Computed properties of Ba4PbP (P4/mmm)

This crystal was built from Ba4GeP (P4/mmm) by replacing Ge by Pb.

Method
We optimised the atoms and lattice with plane-wave r2SCAN in our DFT code, keeping the symmetry. For comparison we relaxed it with the hybrid HSE06 (our DFT code), PBEsol (our DFT code) and the machine-learned potential PET-OMat-S.

Computing times, on virtual CPUs of a shared AMD EPYC server
Method | k-points | One run
r2SCAN (our DFT code) | 7×7×5 | 49 s on 1 CPU
r2SCAN (VASP) | 7×7×5 | not given
PBEsol (our DFT code) | 7×7×5 | 30 s on 1 CPU
r2SCAN+SOC (our DFT code) | 7×7×5 | 87 s on 1 CPU
HSEsol (our DFT code) | 7×7×5 | 47 s on 6 CPUs
HSE06 (our DFT code) | 7×7×5 | 41 s on 8 CPUs
PET-OMat-S | n/a | under 1 s on 1 CPU
One run is the wall time to compute the 6-atom cell from scratch, at fixed geometry with those k-points, plus any analysis of its bands, orbitals and charges, which differs between methods.

The formation energy's elemental references include orthorhombic P. HSE06 tends to make a metal's bands too wide and its moments too large, so a GGA is often nearer to measurement. The density of states is a broadened average over interpolated bands, and can be 20% or more from the value at the Fermi level itself.

Structure
{"space_group": "P4/mmm (No. 123)", "abc_angstrom": [5.696, 5.696, 8.076], "angles": [90, 90, 90], "sites": [["P", "1d", 0.5, 0.5, 0.5], ["Pb", "1a", 0, 0, 0], ["Ba", "4i", 0, 0.5, 0.2698]]}

Properties
Property | r2SCAN | HSE06 | PBEsol | PET-OMat-S
Formation energy (eV/atom) | −0.845 | −0.761 | −0.672 | −0.622
Volume per atom (Å³) | 43.67 | 43.70 | 41.38 | 44.59
Bulk modulus (GPa) | n/a | 25 | 25 | 21
Density of states within 0.4 eV of E_F (states/eV per atom) | 0.50 | 0.43 | 0.61 | n/a
Shear modulus (GPa) | n/a | 12 | 10 | 8
Debye temperature from elasticity (K) | n/a | 144 | 131 | 117

It has no band gap in r2SCAN, and the states at the Fermi level are mainly Ba d and Ba p. It has none in HSEsol or HSE06 either. Local-orbital PBEsol in the program SIESTA disagrees on the density of states within 0.4 eV of E_F, giving 0.85 states/eV per atom.

Stability
At 0 K, PBEsol finds no imaginary vibration at the zone centre, though PET-OMat-S finds a vibration that is very soft or unstable.